Relaxed structures: LaYIrZn

In LaYIrZn, one La atom in 8 was replaced by Ba, Gd or Lu. All runs used one cell of 32 atoms, in which the atoms and the lattice relaxed.

LaYIrZn (F-43m), relaxed in PBEsol:
{"group": "F-43m", "cell": {"a": 7.055}, "sites": [["Ir", "4d", 0.25, 0.25, 0.75], ["La", "4a", 0, 0, 0], ["Y", "4b", 0, 0, 0.5], ["Zn", "4c", 0.25, 0.25, 0.25]]}

Ba substituting for La in LaYIrZn (F-43m), 1 in 8, relaxed in PBEsol:
{"group": "F-43m", "cell": {"a": 14.148}, "sites": [["Ba", "4a", 0, 0, 0], ["Ir", "16e", 0.1248, 0.1248, 0.6248], ["Ir", "16e", 0.1309, 0.1309, 0.1309], ["La", "4b", 0, 0, 0.5], ["La", "24g", 0.0007, 0.25, 0.25], ["Y", "4c", 0.25, 0.25, 0.25], ["Y", "4d", 0.25, 0.25, 0.75], ["Y", "24f", 0, 0, 0.2491], ["Zn", "16e", 0.1248, 0.1248, 0.3752], ["Zn", "16e", 0.1283, 0.1283, 0.8717]]}

Ba substituting for La in LaYIrZn (F-43m), 1 in 8, relaxed in r2SCAN:
{"group": "F-43m", "cell": {"a": 14.319}, "sites": [["Ba", "4a", 0, 0, 0], ["Ir", "16e", 0.1249, 0.1249, 0.6249], ["Ir", "16e", 0.1309, 0.1309, 0.1309], ["La", "4b", 0, 0, 0.5], ["La", "24g", 0.001, 0.25, 0.25], ["Y", "4c", 0.25, 0.25, 0.25], ["Y", "4d", 0.25, 0.25, 0.75], ["Y", "24f", 0, 0, 0.2495], ["Zn", "16e", 0.1247, 0.1247, 0.3753], ["Zn", "16e", 0.1285, 0.1285, 0.8716]]}

Gd substituting for La in LaYIrZn (F-43m), 1 in 8, spin-polarized, relaxed in PBEsol:
{"group": "F-43m", "cell": {"a": 14.072}, "sites": [["Gd", "4a", 0, 0, 0], ["Ir", "16e", 0.1226, 0.1226, 0.1226], ["Ir", "16e", 0.1247, 0.1247, 0.6247], ["La", "4b", 0, 0, 0.5], ["La", "24g", 0.0004, 0.25, 0.75], ["Y", "4c", 0.25, 0.25, 0.25], ["Y", "4d", 0.25, 0.25, 0.75], ["Y", "24f", 0, 0, 0.2487], ["Zn", "16e", 0.1217, 0.1217, 0.8783], ["Zn", "16e", 0.1248, 0.1248, 0.3752]]}

Gd substituting for La in LaYIrZn (F-43m), 1 in 8, spin-polarized, relaxed in r2SCAN:
{"group": "F-43m", "cell": {"a": 14.235}, "sites": [["Gd", "4a", 0, 0, 0], ["Ir", "16e", 0.1224, 0.1224, 0.1224], ["Ir", "16e", 0.1247, 0.1247, 0.6247], ["La", "4b", 0, 0, 0.5], ["La", "24g", 0.0005, 0.25, 0.75], ["Y", "4c", 0.25, 0.25, 0.25], ["Y", "4d", 0.25, 0.25, 0.75], ["Y", "24f", 0, 0, 0.2487], ["Zn", "16e", 0.1214, 0.1214, 0.8786], ["Zn", "16e", 0.1249, 0.1249, 0.3751]]}

Lu substituting for La in LaYIrZn (F-43m), 1 in 8, relaxed in PBEsol:
{"group": "F-43m", "cell": {"a": 14.046}, "sites": [["Ir", "16e", 0.1202, 0.1202, 0.1202], ["Ir", "16e", 0.1246, 0.1246, 0.6246], ["La", "4b", 0, 0, 0.5], ["La", "24g", 0.0007, 0.25, 0.75], ["Lu", "4a", 0, 0, 0], ["Y", "4c", 0.25, 0.25, 0.25], ["Y", "4d", 0.25, 0.25, 0.75], ["Y", "24f", 0, 0, 0.2479], ["Zn", "16e", 0.1191, 0.1191, 0.8809], ["Zn", "16e", 0.1246, 0.1246, 0.3754]]}

Lu substituting for La in LaYIrZn (F-43m), 1 in 8, relaxed in r2SCAN:
{"group": "F-43m", "cell": {"a": 14.205}, "sites": [["Ir", "16e", 0.1198, 0.1198, 0.1198], ["Ir", "16e", 0.1246, 0.1246, 0.6246], ["La", "4b", 0, 0, 0.5], ["La", "24g", 0.0011, 0.25, 0.75], ["Lu", "4a", 0, 0, 0], ["Y", "4c", 0.25, 0.25, 0.25], ["Y", "4d", 0.25, 0.25, 0.75], ["Y", "24f", 0, 0, 0.2478], ["Zn", "16e", 0.1182, 0.1182, 0.8818], ["Zn", "16e", 0.1248, 0.1248, 0.3752]]}
